Relaxed structures: SiC

Shear strain was applied to SiC between [11-20] and [1-100]. The strain is the decrease of the right angle between them, in hundredths of a radian. Only the atoms relaxed in the strained cells.

SiC (P63mc), relaxed in TM (VASP):
{"group": "P6_3mc", "cell": {"a": 3.07, "c": 15.066}, "sites": [["C", "2a", 0, 0, 0.3744], ["C", "2b", "1/3", "2/3", 0.0415], ["C", "2b", "1/3", "2/3", 0.708], ["Si", "2a", 0, 0, 0.4997], ["Si", "2b", "1/3", "2/3", 0.1665], ["Si", "2b", "1/3", "2/3", 0.833]]}

SiC (P63mc), +1.8% shear strain between [11-20] and [1-100], relaxed in TM (VASP):
{"group": "P2_1", "cell": {"a": 3.046, "b": 15.066, "c": 3.07, "beta": 119.22}, "sites": [["C", "2a", 0.0003, 0.6256, 0.9922], ["C", "2a", 0.3332, 0.9585, 0.669], ["C", "2a", 0.3333, 0.292, 0.6693], ["Si", "2a", 0.0002, 0.5003, 0.9947], ["Si", "2a", 0.3331, 0.167, 0.6714], ["Si", "2a", 0.3333, 0.8335, 0.667]]}

SiC (P63mc), +3.6% shear strain between [11-20] and [1-100], relaxed in TM (VASP):
{"group": "P2_1", "cell": {"a": 3.022, "b": 15.066, "c": 3.07, "beta": 118.44}, "sites": [["C", "2a", 0.0012, 0.6256, 0.9846], ["C", "2a", 0.3328, 0.9584, 0.6713], ["C", "2a", 0.333, 0.292, 0.6719], ["Si", "2a", 0.0009, 0.5003, 0.9896], ["Si", "2a", 0.3325, 0.167, 0.676], ["Si", "2a", 0.3333, 0.8335, 0.6672]]}

SiC (P63mc), +5.4% shear strain between [11-20] and [1-100], relaxed in TM (VASP):
{"group": "P2_1", "cell": {"a": 2.998, "b": 15.066, "c": 3.071, "beta": 117.66}, "sites": [["C", "2a", 0.0026, 0.6256, 0.9773], ["C", "2a", 0.3321, 0.9584, 0.6735], ["C", "2a", 0.3327, 0.292, 0.6745], ["Si", "2a", 0.002, 0.5003, 0.9847], ["Si", "2a", 0.3315, 0.167, 0.6804], ["Si", "2a", 0.3332, 0.8335, 0.6674]]}
